Relaxed structures: SiO2

The outermost plane of O on both faces of a (100) film of SiO2 was replaced by S or Se. The film has 12 atoms in its cell. They relaxed, at the in-plane lattice that an earlier step gave it.

A (100) film of SiO2, about 8 Å thick, relaxed in PBE (VASP):
12
Lattice="4.2335 0 0 0 2.6935 0 0 0 20.9859" pbc="T T F"
O 2.744 0 6.417
Si 2.265 1.347 7.337
O 1.227 0 8.082
O 3.418 1.347 8.642
Si 0.059 0 9.428
O 0.871 1.347 10.242
O 2.988 0 10.744
Si 2.175 1.347 11.558
O 1.302 0 12.344
O 3.344 1.347 12.904
Si 0.148 0 13.649
O 0.627 1.347 14.569

A (100) film of SiO2, about 8 Å thick, with S for the outermost O, relaxed in PBE (VASP):
12
Lattice="4.2335 0 0 0 2.6935 0 0 0 21.1524" pbc="T T F"
S 2.793 0 5.958
Si 2.209 1.347 7.415
O 1.259 0 8.179
O 3.422 1.347 8.716
Si 0.042 0 9.513
O 0.858 1.347 10.328
O 2.975 0 10.824
Si 2.159 1.347 11.639
O 1.305 0 12.437
O 3.376 1.347 12.973
Si 0.092 0 13.737
S 0.677 1.347 15.194

A (100) film of SiO2, about 8 Å thick, with Se for the outermost O, relaxed in PBE (VASP):
12
Lattice="4.2335 0 0 0 2.6935 0 0 0 21.1524" pbc="T T F"
Se 3.011 0 5.663
Si 2.128 1.347 7.407
O 1.246 0 8.19
O 3.391 1.347 8.706
Si 4.228 0 9.514
O 0.814 1.347 10.332
O 2.93 0 10.821
Si 2.111 1.347 11.639
O 1.274 0 12.446
O 3.363 1.347 12.962
Si 0.011 0 13.746
Se 0.894 1.347 15.49
